Crystal record: In2B2NSb3 (P3m1)

This crystal was built from In2Al2NP3 (P3m1; itself made from InP by substitution) by replacing P by Sb, then replacing Al by B.

The geometry is from r2SCAN (our DFT code, 500 eV cutoff) under symmetry constraints. Values from the hybrid HSE06 (our DFT code) and PBEsol (our DFT code) follow a separate relaxation.

Computing times, on virtual CPUs of a shared AMD EPYC server
Method | k-points | One run
r2SCAN (our DFT code) | 11×11×3 | 69 s on 1 CPU
PBEsol (our DFT code) | 11×11×3 | 44 s on 1 CPU
LAK (VASP) | 11×11×3 | not given
SCAN+rVV10 (VASP) | 11×11×3 | not given
HSE06 (our DFT code) | 9×9×3 | 2.7 min on 6 CPUs
HSEsol (our DFT code) | 9×9×3 | 56 s on 6 CPUs
One run is the wall time to compute the 8-atom cell from scratch, at fixed geometry with those k-points, plus any analysis of its bands, orbitals and charges, which differs between methods.

An atom moved by 1.3 Å as the cell relaxed, so its bonds may not be those that it was built with. The cell's proportions changed by 28% as it relaxed. A machine-learned potential finds that this structure, once disturbed, distorts and gains at least 14 meV per atom. HSE06 tends to make a metal's bands too wide and its moments too large, so a GGA is often nearer to measurement. The density of states is a broadened average over interpolated bands, and can be 20% or more from the value at the Fermi level itself.

The crystal is trigonal (P3m1). Its primitive cell in extended XYZ format, in Å:
8
Lattice="3.5782 0 0 -1.7891 3.0988 0 0 0 15.5953" pbc="T T T"
N 0 2.066 3.516
B 1.789 1.033 11.026
B 0 2.066 7.917
Sb 1.789 1.033 7.082
Sb 1.789 1.033 13.267
Sb 0 2.066 10.188
In 1.789 1.033 4.201
In 0 2.066 1.286

At 0 K, r2SCAN finds no imaginary vibration at the zone centre, though the machine-learned potential PET-OMAD-S finds it unstable, with imaginary vibration in a supercell of 32 atoms (down to 79i cm⁻¹). In r2SCAN it is unstable against its elements.

Property | Method and value
Formation energy (eV/atom) | r2SCAN gives 0.253, HSE06 gives 0.298, PBEsol gives 0.304
Volume per atom (Å³) | r2SCAN gives 21.62, HSE06 gives 21.30, PBEsol gives 20.84
Bulk modulus (GPa) | HSE06 gives 48
Density of states at E_F (states/eV per atom) | r2SCAN gives 0.19, HSE06 gives 0.12, PBEsol gives 0.20

It has no band gap in r2SCAN, and the states at the Fermi level are mainly Sb p and In p. It has none in HSE06 or HSEsol either.